Magnetic moments of TlFeHfF7 (Cmcm)

The starting structure is that of TlMnZrF7 (Cmcm), with Mn replaced by Fe, and Zr replaced by Hf.

Method
VASP relaxed the atoms and the lattice in PBE+U, with PBE PAW potentials (F, Fe_pv, Hf_pv, Tl_d), a 520 eV cutoff, Gaussian smearing of 0.05 eV, U = 5.3 eV on Fe d and 4×4×3 k-points along the computed cell's own vectors. r2SCAN was run once at that geometry, with no U, from the same starting spins. The spins are collinear and spin–orbit coupling is left out, so no moment has an orbital part. An atom's moment is the part within a sphere round it, so the atoms' moments needn't add up to the cell's. In a test, such moments on V to Ni lay typically 0.2 to 0.4 μB from measured ordered moments. In a test, a search of spin orders like the one below ended with antiparallel spins for three in four known antiferromagnets, and with parallel ones for seven in eight ferromagnets.

Computing times, on virtual CPUs of a shared Intel Xeon server
Method | k-points | Work | Runs | Total CPU time
PBE+U (VASP) | 4×4×3 | 1 cell of 20 atoms, relaxed | 4 | 88 min
r2SCAN (VASP) | 4×4×3 | 1 cell of 20 atoms, fixed geometry | 1 | 56 min
A total includes any relaxation, mostly from another method's geometry, and further runs for band edges, spin states, other properties or references, whose cells and meshes can differ.

The PBE+U formation energy is against the pure elements, each relaxed by the same method but with no U on Fe. It includes the fitted corrections of Wang et al. (2021) that the Materials Project uses: −0.462 eV for each F and −2.256 eV for each Fe. In a test on known compounds, such values lay typically 0.05 eV per atom from measured enthalpies, and over 0.18 in one case of ten. It doesn't show whether the crystal is stable against other compounds.

Structure
The crystal is orthorhombic (Cmcm). Its 20-atom cell in fractional coordinates:
a, b, c = 6.493, 6.493, 8.297 Å; α, β, γ = 90°, 90°, 118.58°
F 0.4435 0.1622 0.75
F 0.8045 0.1955 0.4927
F 0.4711 0.1563 0.25
F 0.8437 0.5289 0.25
F 0.5289 0.8437 0.75
F 0.1955 0.8045 0.5073
F 0.1955 0.8045 0.9927
F 0.0051 0.9949 0.75
F 0.1622 0.4435 0.25
F 0.8045 0.1955 0.0073
F 0.9949 0.0051 0.25
F 0.1563 0.4711 0.75
F 0.8378 0.5565 0.75
F 0.5565 0.8378 0.25
Fe 0.8085 0.1915 0.75
Fe 0.1915 0.8085 0.25
Hf 0.1869 0.8131 0.75
Hf 0.8131 0.1869 0.25
Tl 0.5 0.5 0.5
Tl 0.5 0.5 0

Spin moments in μB, in the same order of atoms:
PBE+U: 0.01 0.01 0.02 0.02 0.02 0.01 0.01 0.01 0.01 0.01 0.01 0.02 0.01 0.01 3.80 3.80 0.02 0.02 0.00 0.00
r2SCAN: 0.02 0.02 0.03 0.03 0.03 0.02 0.02 0.02 0.02 0.02 0.02 0.03 0.02 0.02 3.73 3.73 0.02 0.02 0.00 0.00

Results
Net spin moment of the 20-atom cell: PBE+U gives 8.00 μB, r2SCAN gives 8.00 μB
Formation energy: PBE+U gives −3.318 eV/atom
Volume: PBE+U gives 15.36 Å³ per atom

In PBE+U the state given has parallel spins, and a gap at the computed k-points. Its spins started with sizes of 5 μB on Fe. The crystal was first relaxed from a start with parallel spins, and one other pattern of signs was then tried at that geometry. The first state is the one given. The other had antiparallel spins that cancel, and lay within 1 meV per atom of Fe of it, above or below. So small a difference leaves the true order open. The relaxation kept the symmetry of the atoms and their starting spins. Any distortions of under 0.02 Å were then averaged out.